Hexagonal NbOSe from first principles

The starting structure is that of NbSe2 (P6_3/mmc), with half of the Se replaced by O in one ordered arrangement.

How was it computed?
We optimised the atoms and lattice with plane-wave PBE+D3(BJ) in GPAW, keeping the symmetry. For comparison we relaxed it with LDA (VASP).

Computing times, on virtual CPUs of a shared server
Method | k-points | One run
PBE+D3(BJ) (GPAW) | 13×13×3 | 66 s on 8 CPUs
LDA (VASP) | 13×13×3 | not given
r2SCAN (GPAW) | 13×13×3 | 4.6 min on 4 CPUs
One run is the wall time to compute the 6-atom cell from scratch, at fixed geometry with those k-points, plus any analysis of its bands, orbitals and charges, which differs between methods.

The density of states is a broadened average over interpolated bands, and can be 20% or more from the value at the Fermi level itself. The k-mesh alone can make changes of about 3% in the density of states, so its trend here is hardly resolved.

Where are the atoms?
{"space_group": "P63mc (No. 186)", "abc_angstrom": [3.19, 3.19, 11.241], "angles": [90, 90, 120], "sites": [["O", "2b", 0.3333, 0.6667, 0.3632], ["Se", "2b", 0.3333, 0.6667, 0.1125], ["Nb", "2a", 0, 0, 0.2743]]}

What does the calculation predict?
Method | Formation energy (eV/atom) | Volume per atom (Å³) | Density of states at E_F (states/eV per atom)
PBE+D3(BJ) | −1.470 | 16.51 | 1.23
LDA | −1.690 | 16.25 | 1.19

It has no band gap in PBE+D3(BJ), and the states at the Fermi level are mainly Nb d.

What is known of its stability?
At 0 K, PBE+D3(BJ) in the program VASP finds it unstable, with imaginary vibration at the zone centre (down to 505i cm⁻¹).